Trigonal CdGa2PbO6 from first principles

CdGa2PbO6 was modelled from CdGa2SnO6 (P-3m1; itself made from InGaO3 by substitution) by replacing Sn by Pb.

We optimised the atoms and lattice with plane-wave PBE+D3(BJ) in VASP, keeping the symmetry.

Computing times, on virtual CPUs of a shared server
Method | k-points | One run
PBE+D3(BJ) (VASP) | 12×12×3 | 5.4 min on 1 CPU
r2SCAN+D3(BJ) (VASP) | 12×12×3 | 5.7 min on 4 CPUs
One run is the wall time to compute the 10-atom cell from scratch, at fixed geometry with those k-points, plus any analysis of its bands, orbitals and charges, which differs between methods.

A machine-learned potential finds that this structure, once disturbed, distorts and gains at least 6 meV per atom. The density of states is a broadened average over interpolated bands, and can be 20% or more from the value at the Fermi level itself.

Method | Formation energy (eV/atom) | Volume per atom (Å³) | Density of states at E_F (states/eV per atom)
PBE+D3(BJ) | −1.335 | 12.68 | 0.31

It has no band gap in PBE+D3(BJ), and the states at the Fermi level are mainly O p.

The crystal is trigonal (P-3m1). Its primitive cell in JSON:
{"lattice_angstrom": [[1.6937, 2.9336, 0.0], [-3.3874, 0.0, 0.0], [0.0, 0.0, 12.7616]], "species": ["O", "O", "O", "O", "O", "O", "Ga", "Ga", "Cd", "Pb"], "fractional": [[0.6667, 0.3333, 0.4162], [0.3333, 0.6667, 0.9057], [0.3333, 0.6667, 0.5838], [0.6667, 0.3333, 0.0943], [0.0, 0.0, 0.268], [0.0, 0.0, 0.732], [0.3333, 0.6667, 0.7624], [0.6667, 0.3333, 0.2376], [0.0, 0.0, 0.0], [0.0, 0.0, 0.5]]}